Relaxed structures: MgZnCdO3

In MgZnCdO3, every O atom was replaced by S or Se. Each began in the structure of MgZnCdO3, and the atoms and the lattice relaxed within its symmetry.

MgZnCdO3 (P1), relaxed in PBEsol (our DFT code):
12
Lattice="2.8842 -5.0208 0.0171 2.8818 5.0194 0.0239 -1.9015 0.0042 5.4098" pbc="T T T"
Mg 2.886 -4.231 0.022
O 0.076 0.669 1.987
O 2.744 2.527 1.987
O 2.941 -0.689 2.156
Cd 1.927 -2.547 2.684
Zn 1.908 0.886 2.716
Mg 1.92 4.164 2.729
O -1.081 -0.844 4.675
O 2.033 1.004 4.705
O 1.995 -2.649 4.861
Cd 0.976 -0.791 5.388
Zn 0.983 2.523 5.418

MgZnCdO3 (P1), relaxed in SOGGA (VASP):
12
Lattice="2.8841 -5.0243 0.018 2.8824 5.0233 0.0265 -1.8985 0.005 5.408" pbc="T T T"
Mg 2.886 -4.237 0.024
O 0.077 0.663 1.984
O 2.74 2.533 1.99
O 2.946 -0.685 2.161
Cd 1.928 -2.55 2.682
Zn 1.907 0.889 2.718
Mg 1.921 4.168 2.731
O -1.082 -0.842 4.67
O 2.043 1.01 4.707
O 1.999 -2.657 4.865
Cd 0.98 -0.79 5.386
Zn 0.987 2.527 5.419

MgZnCdO3 (P1), relaxed in HSE06 (our DFT code):
12
Lattice="2.8905 -5.0345 0.0193 2.888 5.0331 0.0246 -1.903 0.0034 5.4223" pbc="T T T"
Mg 2.892 -4.246 0.021
O 0.073 0.671 1.985
O 2.754 2.544 2.001
O 2.953 -0.698 2.162
Cd 1.934 -2.558 2.696
Zn 1.92 0.889 2.723
Mg 1.923 4.182 2.732
O -1.078 -0.841 4.679
O 2.042 0.999 4.725
O 1.993 -2.662 4.874
Cd 0.98 -0.796 5.406
Zn 0.982 2.531 5.431

MgZnCdO3 (P1), relaxed in LDA (CP2K):
12
Lattice="2.8684 -4.9947 0.0192 2.8651 4.9928 0.0271 -1.8856 0.0049 5.375" pbc="T T T"
Mg 2.868 -4.206 0.023
O 0.081 0.666 1.977
O 2.729 2.503 1.972
O 2.925 -0.676 2.149
Cd 1.919 -2.528 2.667
Zn 1.895 0.883 2.703
Mg 1.914 4.138 2.715
O -1.074 -0.845 4.649
O 2.022 1.004 4.672
O 1.998 -2.633 4.834
Cd 0.975 -0.79 5.357
Zn 0.985 2.507 5.387

MgZnCdS3 (P1), relaxed in HSE06 (our DFT code):
12
Lattice="3.4611 -6.0084 0.014 3.4581 6.0066 0.013 -2.3028 0.0001 6.5135" pbc="T T T"
S 0.082 0.919 2.444
S 3.378 2.951 2.363
S 3.453 -0.875 2.527
Cd 2.301 -3.02 3.25
Zn 2.298 1.045 3.251
Mg 2.307 4.97 3.264
S 2.323 1.13 5.626
S -1.25 -1.073 5.692
S 2.374 -3.057 5.785
Mg 1.151 -5.033 6.524
Cd 1.15 -0.949 6.508
Zn 1.147 2.982 6.504

MgZnCdSe3 (P1), relaxed in SOGGA (VASP):
12
Lattice="3.5922 -6.2404 0.0161 3.5883 6.2381 0.0142 -2.3876 -0.0002 6.7587" pbc="T T T"
Se 3.522 3.039 2.442
Se 3.567 -0.907 2.617
Se 0.089 0.977 2.553
Cd 2.388 -3.126 3.375
Zn 2.384 1.086 3.372
Mg 2.401 5.15 3.388
Se 2.393 1.168 5.826
Se -1.286 -1.135 5.926
Se 2.473 -3.149 5.997
Zn 1.193 3.085 6.749
Mg 1.194 -5.222 6.77
Cd 1.196 -0.98 6.756

MgZnCdSe3 (P1), relaxed in LDA (CP2K):
12
Lattice="3.5795 -6.2143 0.014 3.5718 6.2099 0.014 -2.3801 0.0015 6.7343" pbc="T T T"
Se 3.51 3.019 2.426
Se 3.546 -0.901 2.603
Se 0.091 0.98 2.551
Cd 2.376 -3.11 3.363
Zn 2.378 1.084 3.358
Mg 2.388 5.123 3.378
Se 2.371 1.165 5.797
Se -1.278 -1.134 5.911
Se 2.466 -3.131 5.972
Mg 1.181 -5.203 6.747
Cd 1.196 -0.976 6.731
Zn 1.184 3.071 6.722
